Relaxed structures: CdZn3S2Se2

In CdZn3S2Se2, every Cd atom was replaced by Mg, Hg or Pb. Each began in the structure of CdZn3S2Se2, and the atoms and the lattice relaxed within its symmetry.

CdZn3S2Se2 (Pmm2), relaxed in PBEsol (our DFT code):
{"group": "Pmm2", "cell": {"a": 3.942, "b": 3.964, "c": 11.283}, "sites": [["Cd", "1a", 0, 0, 0.0135], ["S", "1b", 0, 0.5, 0.15], ["S", "1c", 0.5, 0, 0.374], ["Se", "1b", 0, 0.5, 0.6123], ["Se", "1c", 0.5, 0, 0.863], ["Zn", "1a", 0, 0, 0.4868], ["Zn", "1d", 0.5, 0.5, 0.262], ["Zn", "1d", 0.5, 0.5, 0.7385]]}

CdZn3S2Se2 (Pmm2), relaxed in r2SCAN (our DFT code):
{"group": "Pmm2", "cell": {"a": 3.967, "b": 3.989, "c": 11.366}, "sites": [["Cd", "1a", 0, 0, 0.0132], ["S", "1b", 0, 0.5, 0.1504], ["S", "1c", 0.5, 0, 0.3743], ["Se", "1b", 0, 0.5, 0.6122], ["Se", "1c", 0.5, 0, 0.8624], ["Zn", "1a", 0, 0, 0.4871], ["Zn", "1d", 0.5, 0.5, 0.2624], ["Zn", "1d", 0.5, 0.5, 0.7381]]}

CdZn3S2Se2 (Pmm2), relaxed in HSE12s (our DFT code):
{"group": "Pmm2", "cell": {"a": 3.991, "b": 4.011, "c": 11.407}, "sites": [["Cd", "1a", 0, 0, 0.013], ["S", "1b", 0, 0.5, 0.1486], ["S", "1c", 0.5, 0, 0.3738], ["Se", "1b", 0, 0.5, 0.6128], ["Se", "1c", 0.5, 0, 0.864], ["Zn", "1a", 0, 0, 0.4873], ["Zn", "1d", 0.5, 0.5, 0.2613], ["Zn", "1d", 0.5, 0.5, 0.7391]]}

CdZn3S2Se2 (Pmm2), relaxed in LDA (SIESTA):
{"group": "Pmm2", "cell": {"a": 3.896, "b": 3.926, "c": 11.118}, "sites": [["Cd", "1a", 0, 0, 0.015], ["S", "1b", 0, 0.5, 0.1507], ["S", "1c", 0.5, 0, 0.3733], ["Se", "1b", 0, 0.5, 0.6114], ["Se", "1c", 0.5, 0, 0.8635], ["Zn", "1a", 0, 0, 0.4849], ["Zn", "1d", 0.5, 0.5, 0.2621], ["Zn", "1d", 0.5, 0.5, 0.739]]}

MgZn3S2Se2 (Pmm2), relaxed in HSE06 (our DFT code):
{"group": "Pmm2", "cell": {"a": 3.968, "b": 3.981, "c": 11.258}, "sites": [["Mg", "1a", 0, 0, 0.0136], ["S", "1b", 0, 0.5, 0.14], ["S", "1c", 0.5, 0, 0.3713], ["Se", "1b", 0, 0.5, 0.6152], ["Se", "1c", 0.5, 0, 0.8722], ["Zn", "1a", 0, 0, 0.4873], ["Zn", "1d", 0.5, 0.5, 0.2563], ["Zn", "1d", 0.5, 0.5, 0.7441]]}

MgZn3S2Se2 (Pmm2), relaxed in PBEsol (our DFT code):
{"group": "Pmm2", "cell": {"a": 3.925, "b": 3.94, "c": 11.165}, "sites": [["Mg", "1a", 0, 0, 0.0139], ["S", "1b", 0, 0.5, 0.1427], ["S", "1c", 0.5, 0, 0.3719], ["Se", "1b", 0, 0.5, 0.6142], ["Se", "1c", 0.5, 0, 0.8699], ["Zn", "1a", 0, 0, 0.4868], ["Zn", "1d", 0.5, 0.5, 0.2579], ["Zn", "1d", 0.5, 0.5, 0.7426]]}

MgZn3S2Se2 (Pmm2), relaxed in r2SCAN (our DFT code):
{"group": "Pmm2", "cell": {"a": 3.948, "b": 3.961, "c": 11.205}, "sites": [["Mg", "1a", 0, 0, 0.0136], ["S", "1b", 0, 0.5, 0.1413], ["S", "1c", 0.5, 0, 0.3717], ["Se", "1b", 0, 0.5, 0.6147], ["Se", "1c", 0.5, 0, 0.8711], ["Zn", "1a", 0, 0, 0.4871], ["Zn", "1d", 0.5, 0.5, 0.2572], ["Zn", "1d", 0.5, 0.5, 0.7433]]}

MgZn3S2Se2 (Pmm2), relaxed in HSE12s (our DFT code):
{"group": "Pmm2", "cell": {"a": 3.967, "b": 3.979, "c": 11.259}, "sites": [["Mg", "1a", 0, 0, 0.0137], ["S", "1b", 0, 0.5, 0.1397], ["S", "1c", 0.5, 0, 0.3711], ["Se", "1b", 0, 0.5, 0.6153], ["Se", "1c", 0.5, 0, 0.8726], ["Zn", "1a", 0, 0, 0.4873], ["Zn", "1d", 0.5, 0.5, 0.2561], ["Zn", "1d", 0.5, 0.5, 0.7443]]}

MgZn3S2Se2 (Pmm2), relaxed in LDA (SIESTA):
{"group": "Pmm2", "cell": {"a": 3.893, "b": 3.914, "c": 11.01}, "sites": [["Mg", "1a", 0, 0, 0.0141], ["S", "1b", 0, 0.5, 0.1446], ["S", "1c", 0.5, 0, 0.372], ["Se", "1b", 0, 0.5, 0.6133], ["Se", "1c", 0.5, 0, 0.8693], ["Zn", "1a", 0, 0, 0.4852], ["Zn", "1d", 0.5, 0.5, 0.259], ["Zn", "1d", 0.5, 0.5, 0.7424]]}

HgZn3S2Se2 (Pmm2), relaxed in HSE06 (our DFT code):
{"group": "Pmm2", "cell": {"a": 3.996, "b": 4.017, "c": 11.427}, "sites": [["Hg", "1a", 0, 0, 0.013], ["S", "1b", 0, 0.5, 0.1507], ["S", "1c", 0.5, 0, 0.3743], ["Se", "1b", 0, 0.5, 0.6124], ["Se", "1c", 0.5, 0, 0.8621], ["Zn", "1a", 0, 0, 0.4872], ["Zn", "1d", 0.5, 0.5, 0.2621], ["Zn", "1d", 0.5, 0.5, 0.7381]]}

HgZn3S2Se2 (Pmm2), relaxed in PBEsol (our DFT code):
{"group": "Pmm2", "cell": {"a": 3.946, "b": 3.971, "c": 11.323}, "sites": [["Hg", "1a", 0, 0, 0.0137], ["S", "1b", 0, 0.5, 0.1525], ["S", "1c", 0.5, 0, 0.3745], ["Se", "1b", 0, 0.5, 0.6116], ["Se", "1c", 0.5, 0, 0.8607], ["Zn", "1a", 0, 0, 0.4867], ["Zn", "1d", 0.5, 0.5, 0.2631], ["Zn", "1d", 0.5, 0.5, 0.7373]]}

HgZn3S2Se2 (Pmm2), relaxed in r2SCAN (our DFT code):
{"group": "Pmm2", "cell": {"a": 3.969, "b": 3.993, "c": 11.414}, "sites": [["Hg", "1a", 0, 0, 0.0133], ["S", "1b", 0, 0.5, 0.1531], ["S", "1c", 0.5, 0, 0.3749], ["Se", "1b", 0, 0.5, 0.6115], ["Se", "1c", 0.5, 0, 0.86], ["Zn", "1a", 0, 0, 0.487], ["Zn", "1d", 0.5, 0.5, 0.2634], ["Zn", "1d", 0.5, 0.5, 0.7369]]}

HgZn3S2Se2 (Pmm2), relaxed in HSE12s (our DFT code):
{"group": "Pmm2", "cell": {"a": 3.996, "b": 4.016, "c": 11.425}, "sites": [["Hg", "1a", 0, 0, 0.013], ["S", "1b", 0, 0.5, 0.1503], ["S", "1c", 0.5, 0, 0.3742], ["Se", "1b", 0, 0.5, 0.6125], ["Se", "1c", 0.5, 0, 0.8626], ["Zn", "1a", 0, 0, 0.4872], ["Zn", "1d", 0.5, 0.5, 0.2619], ["Zn", "1d", 0.5, 0.5, 0.7384]]}

HgZn3S2Se2 (Pmm2), relaxed in LDA (SIESTA):
{"group": "Pmm2", "cell": {"a": 3.883, "b": 3.933, "c": 11.183}, "sites": [["Hg", "1a", 0, 0, 0.0164], ["S", "1b", 0, 0.5, 0.1526], ["S", "1c", 0.5, 0, 0.3733], ["Se", "1b", 0, 0.5, 0.6102], ["Se", "1c", 0.5, 0, 0.8615], ["Zn", "1a", 0, 0, 0.4849], ["Zn", "1d", 0.5, 0.5, 0.2639], ["Zn", "1d", 0.5, 0.5, 0.7374]]}

PbZn3S2Se2 (Pmm2), unstable to distortion according to a learned potential, relaxed in PBEsol (our DFT code):
{"group": "Pmm2", "cell": {"a": 3.963, "b": 4.016, "c": 12.035}, "sites": [["Pb", "1a", 0, 0, 0.0129], ["S", "1b", 0, 0.5, 0.1762], ["S", "1c", 0.5, 0, 0.3829], ["Se", "1b", 0, 0.5, 0.6035], ["Se", "1c", 0.5, 0, 0.8363], ["Zn", "1a", 0, 0, 0.4876], ["Zn", "1d", 0.5, 0.5, 0.2795], ["Zn", "1d", 0.5, 0.5, 0.721]]}

PbZn3S2Se2 (Pmm2), unstable to distortion according to a learned potential, relaxed in r2SCAN (our DFT code):
{"group": "Pmm2", "cell": {"a": 3.991, "b": 4.042, "c": 12.115}, "sites": [["Pb", "1a", 0, 0, 0.0127], ["S", "1b", 0, 0.5, 0.1763], ["S", "1c", 0.5, 0, 0.3833], ["Se", "1b", 0, 0.5, 0.6035], ["Se", "1c", 0.5, 0, 0.836], ["Zn", "1a", 0, 0, 0.4878], ["Zn", "1d", 0.5, 0.5, 0.2799], ["Zn", "1d", 0.5, 0.5, 0.7207]]}

PbZn3S2Se2 (Pmm2), unstable to distortion according to a learned potential, relaxed in HSE12s (our DFT code):
{"group": "Pmm2", "cell": {"a": 4.019, "b": 4.076, "c": 12.125}, "sites": [["Pb", "1a", 0, 0, 0.0127], ["S", "1b", 0, 0.5, 0.174], ["S", "1c", 0.5, 0, 0.3827], ["Se", "1b", 0, 0.5, 0.6041], ["Se", "1c", 0.5, 0, 0.8379], ["Zn", "1a", 0, 0, 0.488], ["Zn", "1d", 0.5, 0.5, 0.279], ["Zn", "1d", 0.5, 0.5, 0.7216]]}

PbZn3S2Se2 (Pmm2), unstable to distortion according to a learned potential, relaxed in LDA (SIESTA):
{"group": "Pmm2", "cell": {"a": 3.926, "b": 3.984, "c": 11.891}, "sites": [["Pb", "1a", 0, 0, 0.0135], ["S", "1b", 0, 0.5, 0.1788], ["S", "1c", 0.5, 0, 0.3833], ["Se", "1b", 0, 0.5, 0.6022], ["Se", "1c", 0.5, 0, 0.8348], ["Zn", "1a", 0, 0, 0.486], ["Zn", "1d", 0.5, 0.5, 0.2813], ["Zn", "1d", 0.5, 0.5, 0.7202]]}

MgZn3S2Se2 (Pmm2), held on the lattice of CdZn3S2Se2, relaxed in HSE06 (our DFT code):
{"group": "Pmm2", "cell": {"a": 3.992, "b": 4.012, "c": 11.406}, "sites": [["Mg", "1a", 0, 0, 0.0135], ["S", "1b", 0, 0.5, 0.14], ["S", "1c", 0.5, 0, 0.3713], ["Se", "1b", 0, 0.5, 0.6152], ["Se", "1c", 0.5, 0, 0.8719], ["Zn", "1a", 0, 0, 0.4876], ["Zn", "1d", 0.5, 0.5, 0.2565], ["Zn", "1d", 0.5, 0.5, 0.7441]]}

MgZn3S2Se2 (Pmm2), held on the lattice of CdZn3S2Se2, relaxed in PBEsol (our DFT code):
{"group": "Pmm2", "cell": {"a": 3.942, "b": 3.964, "c": 11.283}, "sites": [["Mg", "1a", 0, 0, 0.0138], ["S", "1b", 0, 0.5, 0.1427], ["S", "1c", 0.5, 0, 0.372], ["Se", "1b", 0, 0.5, 0.6142], ["Se", "1c", 0.5, 0, 0.8696], ["Zn", "1a", 0, 0, 0.4871], ["Zn", "1d", 0.5, 0.5, 0.258], ["Zn", "1d", 0.5, 0.5, 0.7425]]}

MgZn3S2Se2 (Pmm2), held on the lattice of CdZn3S2Se2, relaxed in r2SCAN (our DFT code):
{"group": "Pmm2", "cell": {"a": 3.967, "b": 3.989, "c": 11.366}, "sites": [["Mg", "1a", 0, 0, 0.0135], ["S", "1b", 0, 0.5, 0.1412], ["S", "1c", 0.5, 0, 0.3717], ["Se", "1b", 0, 0.5, 0.6147], ["Se", "1c", 0.5, 0, 0.8708], ["Zn", "1a", 0, 0, 0.4874], ["Zn", "1d", 0.5, 0.5, 0.2574], ["Zn", "1d", 0.5, 0.5, 0.7433]]}

MgZn3S2Se2 (Pmm2), held on the lattice of CdZn3S2Se2, relaxed in HSE12s (our DFT code):
{"group": "Pmm2", "cell": {"a": 3.991, "b": 4.011, "c": 11.407}, "sites": [["Mg", "1a", 0, 0, 0.0136], ["S", "1b", 0, 0.5, 0.1396], ["S", "1c", 0.5, 0, 0.3712], ["Se", "1b", 0, 0.5, 0.6153], ["Se", "1c", 0.5, 0, 0.8723], ["Zn", "1a", 0, 0, 0.4876], ["Zn", "1d", 0.5, 0.5, 0.2562], ["Zn", "1d", 0.5, 0.5, 0.7443]]}

MgZn3S2Se2 (Pmm2), held on the lattice of CdZn3S2Se2, relaxed in LDA (SIESTA):
{"group": "Pmm2", "cell": {"a": 3.896, "b": 3.925, "c": 11.119}, "sites": [["Mg", "1a", 0, 0, 0.014], ["S", "1b", 0, 0.5, 0.1446], ["S", "1c", 0.5, 0, 0.3721], ["Se", "1b", 0, 0.5, 0.6133], ["Se", "1c", 0.5, 0, 0.8689], ["Zn", "1a", 0, 0, 0.4855], ["Zn", "1d", 0.5, 0.5, 0.2592], ["Zn", "1d", 0.5, 0.5, 0.7425]]}
